AuCoSe2 (R3m)

This crystal was derived from AuFeSe2 (R3m; itself made from ZnSe by substitution) by replacing Fe by Co.

We optimised the atoms and lattice with plane-wave PBE in VASP, keeping the symmetry. We then ran SCAN (VASP) on the result. For comparison we relaxed it with the machine-learned potential MACE-MPA-0 and revPBE (GPAW).

Computing times, on virtual CPUs of a shared server
Method | k-points | One run
PBE (VASP) | 11×11×11 | not given
revPBE (GPAW) | 11×11×11 | 3 min on 8 CPUs
SCAN (VASP) | 11×11×11 | not given
MACE-MPA-0 | n/a | under 1 s on 1 CPU
One run is the wall time to compute the 4-atom cell from scratch, at fixed geometry with those k-points, plus any analysis of its bands, orbitals and charges, which differs between methods.

A machine-learned potential finds that this structure, once disturbed, distorts and gains at least 38 meV per atom. The density of states is a broadened average over interpolated bands, and can be 20% or more from the value at the Fermi level itself. The properties listed below are for a state with no moment on Co. The Fermi velocity is from interpolated bands, which at times puts it 10 to 20% too low.

Property | PBE | MACE-MPA-0 | SCAN | revPBE
Formation energy (eV/atom) | 0.030 | −0.015 | n/a | 0.077
Volume per atom (Å³) | 21.59 | 21.86 | n/a | 22.23
Density of states at E_F (states/eV per atom) | 0.85 | n/a | 0.70 | 0.88
Highest phonon at Γ (cm⁻¹) | n/a | 231 | n/a | n/a
Mean Fermi velocity (10⁵ m/s) | 3.6 | n/a | 4.2 | 3.4

It has no band gap in PBE, and the states at the Fermi level are mainly Co d. Local-orbital PBE in the program SIESTA disagrees on the formation energy, giving 0.244 eV/atom.

At 0 K, local-orbital PBE in the program SIESTA finds it unstable against strain. In PBE it is unstable against its elements.

data_AuCoSe2
_symmetry_space_group_name_H-M 'R3m'
_symmetry_Int_Tables_number 160
_cell_length_a 3.942
_cell_length_b 3.942
_cell_length_c 19.246
_cell_angle_alpha 90
_cell_angle_beta 90
_cell_angle_gamma 120
loop_
_atom_site_label
_atom_site_fract_x
_atom_site_fract_y
_atom_site_fract_z
Co1 0 0 0.4935
Se1 0 0 0.6091
Se2 0 0 0.1386
Au1 0 0 0.0088